Crystal record: PbSn2ZnSe4 (Cm)

This crystal was derived from PbSn2ZnS4 (Cm; itself made from PbSnSeTe by substitution) by replacing S by Se.

How was it computed?
Structure relaxed by r2SCAN in a DFT program. Relaxed separately: the hybrid HSE06 and PBEsol.

Computing times, on virtual CPUs of a shared AMD EPYC server
Method | k-points | One run
r2SCAN | 6×6×4 | 2 min on 1 CPU
PBEsol | 6×6×4 | 72 s on 1 CPU
r2SCAN+rVV10+SOC | 6×6×4 | 2.5 min on 4 CPUs
HSE06 | 4×4×3 | 92 s on 2 CPUs
PBEsol0+SOC | 4×4×3 | 3.1 min on 16 CPUs
One run is the wall time to compute the 8-atom cell from scratch, at fixed geometry with those k-points, plus any analysis of its bands, orbitals and charges, which differs between methods. Semilocal runs correct the energies, forces and stresses of HSE06 and PBEsol0+SOC for a coarse k-mesh, and a single run's time leaves them out.

Spin-orbit coupling is left out of the properties listed below, though the crystal holds Pb. The HSE06 k-mesh is coarse, which can put its gap about 0.05 eV off.

What does the calculation predict?
Band gap (eV): r2SCAN gives 1.08, HSE06 gives 1.33, PBEsol gives 0.42
Formation energy (eV/atom): r2SCAN gives −0.548, HSE06 gives −0.526, PBEsol gives −0.458
Volume per atom (Å³): r2SCAN gives 28.65, HSE06 gives 28.67, PBEsol gives 26.72
Bulk modulus (GPa): PBEsol gives 32
Harmonic-mean electron mass (m_e): r2SCAN gives 0.282, PBEsol gives 0.216

In r2SCAN the gap is indirect; the valence edge is mainly Se p.

What is known of its stability?
At 0 K, r2SCAN finds no imaginary vibration at the zone centre.

Where are the atoms?
{"space_group": "Cm (No. 8)", "abc_angstrom": [16.081, 4.151, 7.093], "angles": [90, 104.55, 90], "sites": [["Se", "2a", 0.8774, 0, 0.6176], ["Se", "2a", 0.5963, 0, 0.7685], ["Se", "2a", 0.4181, 0, 0.1868], ["Se", "2a", 0.1711, 0, 0.3515], ["Zn", "2a", 0.4524, 0, 0.5413], ["Sn", "2a", 0.2092, 0, 0.7459], ["Sn", "2a", 0.77, 0, 0.2491], ["Pb", "2a", 0.0053, 0, 0.0393]]}